Relaxed structures: Sr2BaAl

In Sr2BaAl, every Al atom was replaced by Ga, Cd or In. Each began in the structure of Sr2BaAl, and the atoms and the lattice relaxed within its symmetry.

Sr2BaAl (P4mm), relaxed in r2SCAN (our DFT code):
{"group": "P4mm", "cell": {"a": 4.158, "c": 10.555}, "sites": [["Al", "1b", 0.5, 0.5, 0.8321], ["Ba", "1a", 0, 0, 0.6371], ["Sr", "1a", 0, 0, 0.9973], ["Sr", "1b", 0.5, 0.5, 0.302]]}

Sr2BaAl (P4mm), relaxed in LDA (Quantum ESPRESSO):
{"group": "P4mm", "cell": {"a": 3.999, "c": 10.018}, "sites": [["Al", "1b", 0.5, 0.5, 0.8306], ["Ba", "1a", 0, 0, 0.631], ["Sr", "1a", 0, 0, 0.0019], ["Sr", "1b", 0.5, 0.5, 0.3049]]}

Sr2BaAl (P4mm), relaxed in r2SCAN+SOC (our DFT code):
{"group": "P4mm", "cell": {"a": 4.161, "c": 10.534}, "sites": [["Al", "1b", 0.5, 0.5, 0.8322], ["Ba", "1a", 0, 0, 0.6371], ["Sr", "1a", 0, 0, 0.9972], ["Sr", "1b", 0.5, 0.5, 0.3019]]}

Sr2BaAl (P4mm), relaxed in MS1 (VASP):
{"group": "P4mm", "cell": {"a": 4.17, "c": 10.601}, "sites": [["Al", "1b", 0.5, 0.5, 0.8315], ["Ba", "1a", 0, 0, 0.6376], ["Sr", "1a", 0, 0, 0.9972], ["Sr", "1b", 0.5, 0.5, 0.3021]]}

Sr2BaAl (P4mm), relaxed in AM05 (SIESTA):
{"group": "P4mm", "cell": {"a": 4.025, "c": 10.099}, "sites": [["Al", "1b", 0.5, 0.5, 0.8283], ["Ba", "1a", 0, 0, 0.629], ["Sr", "1a", 0, 0, 0.0046], ["Sr", "1b", 0.5, 0.5, 0.3065]]}

Sr2BaGa (P4mm), relaxed in r2SCAN+SOC (our DFT code):
{"group": "P4mm", "cell": {"a": 4.092, "c": 10.566}, "sites": [["Ba", "1a", 0, 0, 0.6422], ["Ga", "1b", 0.5, 0.5, 0.8323], ["Sr", "1a", 0, 0, 0.9915], ["Sr", "1b", 0.5, 0.5, 0.3025]]}

Sr2BaGa (P4mm), relaxed in MS1 (VASP):
{"group": "P4mm", "cell": {"a": 4.101, "c": 10.641}, "sites": [["Ba", "1a", 0, 0, 0.6423], ["Ga", "1b", 0.5, 0.5, 0.8315], ["Sr", "1a", 0, 0, 0.9923], ["Sr", "1b", 0.5, 0.5, 0.3023]]}

Sr2BaGa (P4mm), relaxed in HSE06 (our DFT code):
{"group": "P4mm", "cell": {"a": 4.117, "c": 10.582}, "sites": [["Ba", "1a", 0, 0, 0.6376], ["Ga", "1b", 0.5, 0.5, 0.831], ["Sr", "1a", 0, 0, 0.9963], ["Sr", "1b", 0.5, 0.5, 0.3035]]}

Sr2BaCd (P4mm), relaxed in PBEsol (our DFT code):
{"group": "P4mm", "cell": {"a": 4.132, "c": 10.243}, "sites": [["Ba", "1a", 0, 0, 0.6278], ["Cd", "1b", 0.5, 0.5, 0.8291], ["Sr", "1a", 0, 0, 0.006], ["Sr", "1b", 0.5, 0.5, 0.3056]]}

Sr2BaCd (P4mm), relaxed in r2SCAN+SOC (our DFT code):
{"group": "P4mm", "cell": {"a": 4.22, "c": 10.535}, "sites": [["Ba", "1a", 0, 0, 0.631], ["Cd", "1b", 0.5, 0.5, 0.8311], ["Sr", "1a", 0, 0, 0.0031], ["Sr", "1b", 0.5, 0.5, 0.3032]]}

Sr2BaCd (P4mm), relaxed in MS1 (VASP):
{"group": "P4mm", "cell": {"a": 4.246, "c": 10.562}, "sites": [["Ba", "1a", 0, 0, 0.631], ["Cd", "1b", 0.5, 0.5, 0.8307], ["Sr", "1a", 0, 0, 0.0032], ["Sr", "1b", 0.5, 0.5, 0.3035]]}

Sr2BaCd (P4mm), relaxed in HSE06 (our DFT code):
{"group": "P4mm", "cell": {"a": 4.267, "c": 10.509}, "sites": [["Ba", "1a", 0, 0, 0.6287], ["Cd", "1b", 0.5, 0.5, 0.8282], ["Sr", "1a", 0, 0, 0.0067], ["Sr", "1b", 0.5, 0.5, 0.3048]]}

Sr2BaIn (P4mm), relaxed in LDA (Quantum ESPRESSO):
{"group": "P4mm", "cell": {"a": 4.083, "c": 10.015}, "sites": [["Ba", "1a", 0, 0, 0.6268], ["In", "1b", 0.5, 0.5, 0.8323], ["Sr", "1a", 0, 0, 0.0053], ["Sr", "1b", 0.5, 0.5, 0.304]]}

Sr2BaIn (P4mm), relaxed in r2SCAN+SOC (our DFT code):
{"group": "P4mm", "cell": {"a": 4.245, "c": 10.505}, "sites": [["Ba", "1a", 0, 0, 0.6325], ["In", "1b", 0.5, 0.5, 0.8335], ["Sr", "1a", 0, 0, 0.0011], ["Sr", "1b", 0.5, 0.5, 0.3013]]}

Sr2BaIn (P4mm), relaxed in MS1 (VASP):
{"group": "P4mm", "cell": {"a": 4.251, "c": 10.583}, "sites": [["Ba", "1a", 0, 0, 0.6327], ["In", "1b", 0.5, 0.5, 0.8322], ["Sr", "1a", 0, 0, 0.0017], ["Sr", "1b", 0.5, 0.5, 0.3018]]}

Sr2BaIn (P4mm), relaxed in HSE06 (our DFT code):
{"group": "P4mm", "cell": {"a": 4.243, "c": 10.612}, "sites": [["Ba", "1a", 0, 0, 0.6287], ["In", "1b", 0.5, 0.5, 0.8318], ["Sr", "1a", 0, 0, 0.0054], ["Sr", "1b", 0.5, 0.5, 0.3025]]}

Sr2BaIn (P4mm), relaxed in AM05 (SIESTA) (doubtful: it relaxed to a cell whose proportions differ from the given one's by over 8%):
{"group": "P4mm", "cell": {"a": 4.254, "c": 9.325}, "sites": [["Ba", "1a", 0, 0, 0.6159], ["In", "1b", 0.5, 0.5, 0.833], ["Sr", "1a", 0, 0, 0.0169], ["Sr", "1b", 0.5, 0.5, 0.3026]]}

Sr2BaIn (P4mm), held on the lattice of Sr2BaAl, relaxed in r2SCAN (our DFT code):
{"group": "P4mm", "cell": {"a": 4.158, "c": 10.555}, "sites": [["Ba", "1a", 0, 0, 0.6306], ["In", "1b", 0.5, 0.5, 0.8321], ["Sr", "1a", 0, 0, 0.0027], ["Sr", "1b", 0.5, 0.5, 0.303]]}

Sr2BaIn (P4mm), held on the lattice of Sr2BaAl, relaxed in PBEsol (our DFT code):
{"group": "P4mm", "cell": {"a": 4.058, "c": 10.258}, "sites": [["Ba", "1a", 0, 0, 0.6263], ["In", "1b", 0.5, 0.5, 0.8299], ["Sr", "1a", 0, 0, 0.0065], ["Sr", "1b", 0.5, 0.5, 0.3056]]}

Sr2BaIn (P4mm), held on the lattice of Sr2BaAl, relaxed in r2SCAN+SOC (our DFT code):
{"group": "P4mm", "cell": {"a": 4.161, "c": 10.534}, "sites": [["Ba", "1a", 0, 0, 0.6309], ["In", "1b", 0.5, 0.5, 0.8324], ["Sr", "1a", 0, 0, 0.0025], ["Sr", "1b", 0.5, 0.5, 0.3026]]}

Sr2BaIn (P4mm), held on the lattice of Sr2BaAl, relaxed in MS1 (VASP):
{"group": "P4mm", "cell": {"a": 4.17, "c": 10.601}, "sites": [["Ba", "1a", 0, 0, 0.6311], ["In", "1b", 0.5, 0.5, 0.8318], ["Sr", "1a", 0, 0, 0.0028], ["Sr", "1b", 0.5, 0.5, 0.3027]]}

Sr2BaIn (P4mm), held on the lattice of Sr2BaAl, relaxed in HSE06 (our DFT code):
{"group": "P4mm", "cell": {"a": 4.157, "c": 10.596}, "sites": [["Ba", "1a", 0, 0, 0.6272], ["In", "1b", 0.5, 0.5, 0.8311], ["Sr", "1a", 0, 0, 0.0066], ["Sr", "1b", 0.5, 0.5, 0.3035]]}
